Monoclinic Al2B3As3P2 from first principles

Al2B3As3P2 was modelled from Al2B3P5 (Cm; itself made from BP by substitution) by replacing 60% of the P by As in an ordered pattern.

Method
We optimised the atoms and lattice with plane-wave PBEsol in GPAW, keeping the symmetry. We then ran the hybrid HSE06@PBE (GPAW) on the result. For comparison we relaxed it with the machine-learned potential PET-MAD-S 1.6+D3(BJ).

Computing times, on virtual CPUs of a shared server
Method | k-points | One run
PBEsol (GPAW) | 7×7×7 | 2.9 min on 4 CPUs
mBJ (VASP) | 7×7×7 | not given
HSE06@PBE (GPAW) | 4×4×4 | 11 min on 2 CPUs
PET-MAD-S 1.6+D3(BJ) | n/a | under 1 s on 1 CPU
One run is the wall time to compute the 10-atom cell from scratch, at fixed geometry with those k-points, plus any analysis of its bands, orbitals and charges, which differs between methods.

The HSE06@PBE k-mesh misses a band edge, which was reached by a step of 0.10 eV along the PBEsol bands. The formation energy's elemental references include orthorhombic P.

Structure
The crystal is monoclinic (Cm). Its primitive cell in extended XYZ format, in Å:
10
Lattice="0 -3.5035 0 -5.9982 1.7517 -0.0419 -1.6903 -1.7517 -7.6071" pbc="T T T"
B -0.01 -3.503 -0.013
B -5.496 0 -2.91
B -2.074 -3.503 -4.751
Al -2.823 -1.752 -1.716
Al -5.057 -1.752 -5.972
As -1.45 -1.752 -3.726
As -4.218 -3.503 -4.599
As -2.048 0 -0.345
P -7.323 -1.752 -6.632
P -5.177 -1.752 -1.864

Properties
Band gap (eV): PBEsol gives 0.07, HSE06@PBE gives 0.86
Formation energy (eV/atom): PBEsol gives −0.104, PET-MAD-S 1.6+D3(BJ) gives −0.195
Volume per atom (Å³): PBEsol gives 15.96, PET-MAD-S 1.6+D3(BJ) gives 15.76
Bulk modulus (GPa): PET-MAD-S 1.6+D3(BJ) gives 104

Stability
At 0 K, PET-MAD-S 1.6+D3(BJ) finds no imaginary vibration in a supercell of 80 atoms. Its PBEsol energy of mixing from Al2B3P5 and Al2B3As5 in the Cm structure is +22 meV/atom.